Crystal record: BaPt3As (Cmcm)

The starting structure is a calculated one from the Alexandria database (agm005736437).

How was it computed?
r2SCAN: meta-GGA DFT (our DFT code), gave the structure
HSE06: hybrid DFT (our DFT code), at the r2SCAN geometry
PBEsol: plane-wave DFT (our DFT code), relaxed for itself
MACE-MPA-0: machine-learned potential, relaxed for itself

Computing times, on virtual CPUs of a shared AMD EPYC server
Method | k-points | One run
r2SCAN (our DFT code) | 6×6×6 | 88 s on 1 CPU
r2SCAN (VASP) | 6×6×6 | not given
PBEsol (our DFT code) | 6×6×6 | 65 s on 1 CPU
r2SCAN-L (VASP) | 6×6×6 | not given
r2SCAN+SOC (our DFT code) | 6×6×6 | 54 s on 4 CPUs
HSE06 (our DFT code) | 6×6×6 | 57 s on 8 CPUs
HSE12s (our DFT code) | 6×6×6 | 75 s on 8 CPUs
MACE-MPA-0 | n/a | under 1 s on 1 CPU
One run is the wall time to compute the 10-atom cell from scratch, at fixed geometry with those k-points, plus any analysis of its bands, orbitals and charges, which differs between methods.

HSE06 tends to make a metal's bands too wide and its moments too large, so a GGA is often nearer to measurement. The density of states is a broadened average over interpolated bands, and can be 20% or more from the value at the Fermi level itself.

Where are the atoms?
data_BaPt3As
_symmetry_space_group_name_H-M 'Cmcm'
_symmetry_Int_Tables_number 63
_cell_length_a 6.389
_cell_length_b 10.763
_cell_length_c 5.928
_cell_angle_alpha 90
_cell_angle_beta 90
_cell_angle_gamma 90
loop_
_atom_site_label
_atom_site_fract_x
_atom_site_fract_y
_atom_site_fract_z
As1 0 0.0902 0.25
Ba1 0 0.2412 0.75
Pt1 0 0.3149 0.25
Pt2 0.2837 0 0

What does the calculation predict?
Property | r2SCAN | HSE06 | PBEsol | MACE-MPA-0
Formation energy (eV/atom) | −0.725 | n/a | −0.633 | −0.636
Volume per atom (Å³) | 20.38 | n/a | 19.83 | 20.85
Bulk modulus (GPa) | n/a | n/a | 135 | 112
Density of states at E_F (states/eV per atom) | 0.48 | 0.39 | 0.49 | n/a
Shear modulus (GPa) | n/a | n/a | 38 | 32
Debye temperature from elasticity (K) | n/a | n/a | 210 | 193
Highest phonon at Γ (cm⁻¹) | n/a | n/a | 230 | 201

It has no band gap in r2SCAN. It has none in HSE06 or HSE12s either.

What is known of its stability?
At 0 K, PBEsol finds no imaginary vibration at the zone centre.